W2Nb2S3Se5 (Pm)

This crystal was modelled from W2Mo2S3Se5 (Pm; itself made from WSe2 by substitution) by replacing Mo by Nb.

Method
Structure relaxed by PBE+D3(BJ) in the program GPAW.

Computing times, on virtual CPUs of a shared server
Method | k-points | One run
PBE+D3(BJ) (GPAW) | 6×10×3 | 2.2 min on 8 CPUs
One run is the wall time to compute the 12-atom cell from scratch, at fixed geometry with those k-points, plus any analysis of its bands, orbitals and charges, which differs between methods.

The density of states is a broadened average over interpolated bands, and can be 20% or more from the value at the Fermi level itself. The orbitals' densities at the program's own Fermi level add up to more than the PBE+D3(BJ) density of states. Two such values in three are over 10% too low, and some by half. The formation energy's elemental references include the S8 molecule.

Structure
The crystal is monoclinic (Pm). Its primitive cell in POSCAR format:
W2Nb2S3Se5
1.0
5.7189 0 -0.0438
0 3.3016 0
-0.1883 0 12.4041
S Se Nb W
3 5 2 2
Direct
0.3106 0.5 0.1255
0.1682 0 0.6277
0.6886 0.5 0.8713
0.3239 0.5 0.3837
0.1817 0 0.8915
0.8187 0 0.1078
0.6763 0.5 0.6146
0.8323 0 0.3837
0.3398 0.5 0.7511
0.656 0.5 0.2458
0.1542 0 0.2462
0.8497 0 0.751

Properties
Method | Formation energy (eV/atom) | Volume per atom (Å³) | Density of states within 0.4 eV of E_F (states/eV per atom)
PBE+D3(BJ) | −0.838 | 19.51 | 0.47

It has no band gap in PBE+D3(BJ), and the states at the Fermi level are mainly Nb d and W d. The tight-binding model GFN1-xTB disagrees on the volume per atom, giving 17.47 Å³.